Computed properties of C3H5I5NNb (Pna21)

This crystal was modelled from C3H5Cl5NNb (Pna21) by replacing Cl by I.

r2SCAN+D3(BJ): meta-GGA DFT (our DFT code), gave the structure
HSE06+D3(BJ): hybrid DFT (our DFT code), relaxed for itself
rVV10: plane-wave DFT (our DFT code), relaxed for itself

Computing times, on virtual CPUs of a shared AMD EPYC server
Method | k-points | One run
r2SCAN+D3(BJ) (our DFT code) | 2×2×3 | 2.2 min on 8 CPUs
rVV10 (our DFT code) | 2×2×3 | 93 s on 6 CPUs
r2SCAN+rVV10 (our DFT code) | 2×2×3 | 41 s on 8 CPUs
HISS (our DFT code) | 1×1×2 | 42 s on 6 CPUs
HSE06+D3(BJ) (our DFT code) | 2×2×2 | 93 s on 8 CPUs
One run is the wall time to compute the 60-atom cell from scratch, at fixed geometry with those k-points, plus any analysis of its bands, orbitals and charges, which differs between methods. Semilocal runs correct the energies, forces and stresses of HSE06+D3(BJ) (our DFT code) for a coarse k-mesh, and a single run's time leaves them out.

Spin-orbit coupling is left out of the properties listed below, though the crystal holds I. The formation energy's elemental references include diamond-cubic C and the I2 molecule. HSE06+D3(BJ) (our DFT code): In tests on layered crystals, this functional made a layer's own lattice about 1% too small, and put the layers about 3% too close. The HSE06+D3(BJ) k-mesh is coarse, which can put its gap about 0.05 eV off.

Orthorhombic, Pna21 (No. 33), with a = 15.060 Å, b = 10.405 Å, c = 9.174 Å
H 4a (0.0983, 0.6542, 0.015), 4a (0.0107, 0.2995, 0.471), 4a (0.4525, 0.0340, 0.296), 4a (0.3647, 0.1379, 0.245), 4a (0.4757, 0.1793, 0.203)
C 4a (0.4137, 0.3336, 0.423), 4a (0.4421, 0.2014, 0.432), 4a (0.4330, 0.1343, 0.284)
N 4a (0.3887, 0.4371, 0.407)
I 4a (0.1532, 0.0269, 0.571), 4a (0.1721, 0.5039, 0.382), 4a (0.0038, 0.7915, 0.329), 4a (0.2412, 0.3465, 0.755), 4a (0.1639, 0.1820, 0.137)
Nb 4a (0.1687, 0.1295, 0.845)

Property | r2SCAN+D3(BJ) | HSE06+D3(BJ) | rVV10
Band gap (eV) | 1.12 | 1.60 | 0.83
Formation energy (eV/atom) | −0.398 | −0.378 | −0.421
Volume per atom (Å³) | 23.96 | 22.63 | 23.32
Harmonic-mean hole mass (m_e) | 3.29 | 3.24 | n/a

In r2SCAN+D3(BJ) the gap is indirect; the valence edge is mainly I p; the conduction edge is mainly Nb d. TASK in the program GPAW has no result, as it didn't converge within the allowed steps.

At 0 K, r2SCAN+D3(BJ) finds a vibration that is very soft or unstable.